Relaxed structures: Li4HF3

In Li4HF3, one F atom in 12 was replaced by O or Cl. All runs used one cell of 32 atoms, in which the atoms and the lattice relaxed.

Li4HF3 (Pm-3m), relaxed in PBEsol (VASP):
{"group": "Pm-3m", "cell": {"a": 4.004}, "sites": [["F", "3d", 0, 0, 0.5], ["H", "1b", 0.5, 0.5, 0.5], ["Li", "1a", 0, 0, 0], ["Li", "3c", 0, 0.5, 0.5]]}

O substituting for F in Li4HF3 (Pm-3m), 1 in 12, spin-polarized, relaxed in PBEsol (VASP):
32
Lattice="4.0473 3.989 3.9944 -4.0469 3.9886 -3.9944 -4.0473 -3.989 3.9944" pbc="T T T"
Li -6.072 1.934 -0.007
F -4.002 2.015 -0.007
Li -2.023 1.993 -0.007
F -0.046 2.015 -0.007
F -2.024 3.989 -0.007
Li -2.022 5.983 -0.007
F -0.047 5.962 -0.007
Li -6.072 -0.001 1.959
F -4.004 0 2.011
Li -2.022 0.004 1.988
F -0.044 0 2.011
H -6.071 1.969 1.967
Li -4.048 1.992 1.991
H -2.024 2.02 2.012
Li 0.002 1.995 1.99
Li -2.025 3.988 2.02
F 0.043 3.989 1.969
H -2.024 5.958 2.012
Li -0.001 5.981 1.989
Li -4.038 -0.005 3.987
F -2.024 0.001 3.987
Li -0.006 -0.001 3.987
F 0.046 1.973 3.987
Li -2.021 2.052 3.987
Li -3.97 3.986 3.987
O -2.024 3.988 3.987
Li -0.077 3.991 3.987
F 2.023 3.99 3.987
Li -2.022 0.004 5.987
F -0.044 0 5.964
H -2.024 2.02 5.963
Li 0.002 1.995 5.984

Cl substituting for F in Li4HF3 (Pm-3m), 1 in 12, relaxed in PBEsol (VASP):
{"group": "I4/mmm", "cell": {"a": 8.2, "c": 8.23}, "sites": [["Cl", "2b", 0, 0, 0.5], ["F", "2a", 0, 0, 0], ["F", "4c", 0, 0.5, 0], ["F", "16n", 0, 0.2557, 0.2435], ["H", "8h", 0.2449, 0.2449, 0], ["Li", "4d", 0, 0.5, 0.25], ["Li", "4e", 0, 0, 0.2269], ["Li", "8f", 0.25, 0.25, 0.25], ["Li", "8i", 0, 0.2504, 0], ["Li", "8j", 0, 0.2727, 0.5]]}
